Relaxed structures: InSn

In InSn, every In atom was replaced by Cd or Hg. Each began in the structure of InSn, and the atoms and the lattice relaxed within its symmetry.

InSn (Pm-3m), relaxed in r2SCAN (VASP):
{"group": "Pm-3m", "cell": {"a": 3.783}, "sites": [["In", "1a", 0, 0, 0], ["Sn", "1b", 0.5, 0.5, 0.5]]}

InSn (Pm-3m), relaxed in LDA (GPAW):
{"group": "Pm-3m", "cell": {"a": 3.687}, "sites": [["In", "1a", 0, 0, 0], ["Sn", "1b", 0.5, 0.5, 0.5]]}

InSn (Pm-3m), relaxed in vdW-DF3-opt2 (Quantum ESPRESSO):
{"group": "Pm-3m", "cell": {"a": 3.779}, "sites": [["In", "1a", 0, 0, 0], ["Sn", "1b", 0.5, 0.5, 0.5]]}

InSn (Pm-3m), relaxed in r2SCAN+rVV10 (VASP):
{"group": "Pm-3m", "cell": {"a": 3.754}, "sites": [["In", "1a", 0, 0, 0], ["Sn", "1b", 0.5, 0.5, 0.5]]}

InSn (Pm-3m), relaxed in HSE03 (VASP):
{"group": "Pm-3m", "cell": {"a": 3.776}, "sites": [["In", "1a", 0, 0, 0], ["Sn", "1b", 0.5, 0.5, 0.5]]}

InSn (Pm-3m), relaxed in HSE06 (VASP):
{"group": "Pm-3m", "cell": {"a": 3.773}, "sites": [["In", "1a", 0, 0, 0], ["Sn", "1b", 0.5, 0.5, 0.5]]}

CdSn (Pm-3m), unstable to distortion according to a learned potential, relaxed in r2SCAN (VASP):
{"group": "Pm-3m", "cell": {"a": 3.696}, "sites": [["Cd", "1a", 0, 0, 0], ["Sn", "1b", 0.5, 0.5, 0.5]]}

CdSn (Pm-3m), unstable to distortion according to a learned potential, relaxed in PBEsol (VASP):
{"group": "Pm-3m", "cell": {"a": 3.654}, "sites": [["Cd", "1a", 0, 0, 0], ["Sn", "1b", 0.5, 0.5, 0.5]]}

CdSn (Pm-3m), unstable to distortion according to a learned potential, relaxed in LDA (GPAW):
{"group": "Pm-3m", "cell": {"a": 3.601}, "sites": [["Cd", "1a", 0, 0, 0], ["Sn", "1b", 0.5, 0.5, 0.5]]}

CdSn (Pm-3m), unstable to distortion according to a learned potential, relaxed in vdW-DF3-opt2 (Quantum ESPRESSO):
{"group": "Pm-3m", "cell": {"a": 3.685}, "sites": [["Cd", "1a", 0, 0, 0], ["Sn", "1b", 0.5, 0.5, 0.5]]}

CdSn (Pm-3m), unstable to distortion according to a learned potential, relaxed in r2SCAN+rVV10 (VASP):
{"group": "Pm-3m", "cell": {"a": 3.671}, "sites": [["Cd", "1a", 0, 0, 0], ["Sn", "1b", 0.5, 0.5, 0.5]]}

CdSn (Pm-3m), unstable to distortion according to a learned potential, relaxed in HSE03 (VASP):
{"group": "Pm-3m", "cell": {"a": 3.709}, "sites": [["Cd", "1a", 0, 0, 0], ["Sn", "1b", 0.5, 0.5, 0.5]]}

CdSn (Pm-3m), unstable to distortion according to a learned potential, relaxed in HSE06 (VASP):
{"group": "Pm-3m", "cell": {"a": 3.703}, "sites": [["Cd", "1a", 0, 0, 0], ["Sn", "1b", 0.5, 0.5, 0.5]]}

HgSn (Pm-3m), unstable to distortion according to a learned potential, relaxed in r2SCAN (VASP) (doubtful):
{"group": "Pm-3m", "cell": {"a": 3.722}, "sites": [["Hg", "1a", 0, 0, 0], ["Sn", "1b", 0.5, 0.5, 0.5]]}

HgSn (Pm-3m), unstable to distortion according to a learned potential, relaxed in PBEsol (VASP):
{"group": "Pm-3m", "cell": {"a": 3.669}, "sites": [["Hg", "1a", 0, 0, 0], ["Sn", "1b", 0.5, 0.5, 0.5]]}

HgSn (Pm-3m), unstable to distortion according to a learned potential, relaxed in LDA (GPAW):
{"group": "Pm-3m", "cell": {"a": 3.626}, "sites": [["Hg", "1a", 0, 0, 0], ["Sn", "1b", 0.5, 0.5, 0.5]]}

HgSn (Pm-3m), unstable to distortion according to a learned potential, relaxed in vdW-DF3-opt2 (Quantum ESPRESSO):
{"group": "Pm-3m", "cell": {"a": 3.714}, "sites": [["Hg", "1a", 0, 0, 0], ["Sn", "1b", 0.5, 0.5, 0.5]]}

HgSn (Pm-3m), unstable to distortion according to a learned potential, relaxed in r2SCAN+rVV10 (VASP):
{"group": "Pm-3m", "cell": {"a": 3.692}, "sites": [["Hg", "1a", 0, 0, 0], ["Sn", "1b", 0.5, 0.5, 0.5]]}

HgSn (Pm-3m), unstable to distortion according to a learned potential, relaxed in HSE03 (VASP):
{"group": "Pm-3m", "cell": {"a": 3.731}, "sites": [["Hg", "1a", 0, 0, 0], ["Sn", "1b", 0.5, 0.5, 0.5]]}

HgSn (Pm-3m), unstable to distortion according to a learned potential, relaxed in HSE06 (VASP):
{"group": "Pm-3m", "cell": {"a": 3.724}, "sites": [["Hg", "1a", 0, 0, 0], ["Sn", "1b", 0.5, 0.5, 0.5]]}

CdSn (Pm-3m), held on the lattice of InSn, relaxed in r2SCAN (VASP):
{"group": "Pm-3m", "cell": {"a": 3.781}, "sites": [["Cd", "1a", 0, 0, 0], ["Sn", "1b", 0.5, 0.5, 0.5]]}

CdSn (Pm-3m), held on the lattice of InSn, relaxed in PBEsol (VASP):
{"group": "Pm-3m", "cell": {"a": 3.739}, "sites": [["Cd", "1a", 0, 0, 0], ["Sn", "1b", 0.5, 0.5, 0.5]]}

CdSn (Pm-3m), held on the lattice of InSn, relaxed in LDA (GPAW):
{"group": "Pm-3m", "cell": {"a": 3.686}, "sites": [["Cd", "1a", 0, 0, 0], ["Sn", "1b", 0.5, 0.5, 0.5]]}

CdSn (Pm-3m), held on the lattice of InSn, relaxed in vdW-DF3-opt2 (Quantum ESPRESSO):
{"group": "Pm-3m", "cell": {"a": 3.778}, "sites": [["Cd", "1a", 0, 0, 0], ["Sn", "1b", 0.5, 0.5, 0.5]]}

CdSn (Pm-3m), held on the lattice of InSn, relaxed in r2SCAN+rVV10 (VASP):
{"group": "Pm-3m", "cell": {"a": 3.753}, "sites": [["Cd", "1a", 0, 0, 0], ["Sn", "1b", 0.5, 0.5, 0.5]]}

CdSn (Pm-3m), held on the lattice of InSn, relaxed in HSE03 (VASP):
{"group": "Pm-3m", "cell": {"a": 3.774}, "sites": [["Cd", "1a", 0, 0, 0], ["Sn", "1b", 0.5, 0.5, 0.5]]}

CdSn (Pm-3m), held on the lattice of InSn, relaxed in HSE06 (VASP):
{"group": "Pm-3m", "cell": {"a": 3.772}, "sites": [["Cd", "1a", 0, 0, 0], ["Sn", "1b", 0.5, 0.5, 0.5]]}
